Relaxed structures: LuFe2

The amount of Ta in LuFe2 was varied, by putting it in place of one Lu atom in cells of 24 and 12 atoms. In each cell the atoms and the lattice relaxed.

LuFe2 (Fd-3m), spin-polarized, relaxed in LAK (VASP) (doubtful):
{"group": "Fd-3m", "origin": 2, "cell": {"a": 7.425}, "sites": [["Fe", "16c", 0, 0, 0], ["Lu", "8b", 0.125, 0.125, 0.625]]}

Ta substituting for Lu in LuFe2 (Fd-3m), 12.5% Ta, spin-polarized, relaxed in PBEsol (VASP):
{"group": "P-43m", "cell": {"a": 6.977}, "sites": [["Fe", "4e", 0.3738, 0.3738, 0.3738], ["Fe", "12i", 0.1216, 0.1216, 0.3689], ["Lu", "3c", 0, 0.5, 0.5], ["Lu", "4e", 0.2502, 0.2502, 0.7498], ["Ta", "1a", 0, 0, 0]]}

Ta substituting for Lu in LuFe2 (Fd-3m), 12.5% Ta, spin-polarized, relaxed in LAK (VASP):
{"group": "P-43m", "cell": {"a": 7.357}, "sites": [["Fe", "4e", 0.3743, 0.3743, 0.3743], ["Fe", "12i", 0.1232, 0.1232, 0.3724], ["Lu", "3c", 0, 0.5, 0.5], ["Lu", "4e", 0.2472, 0.2472, 0.7528], ["Ta", "1a", 0, 0, 0]]}

Ta substituting for Lu in LuFe2 (Fd-3m), 25% Ta, spin-polarized, relaxed in PBEsol (VASP):
{"group": "P-4m2", "cell": {"a": 4.918, "c": 6.922}, "sites": [["Fe", "4j", 0, 0.2456, 0.6326], ["Fe", "4k", 0.2452, 0.5, 0.8815], ["Lu", "1c", 0.5, 0.5, 0.5], ["Lu", "2g", 0, 0.5, 0.2507], ["Ta", "1a", 0, 0, 0]]}
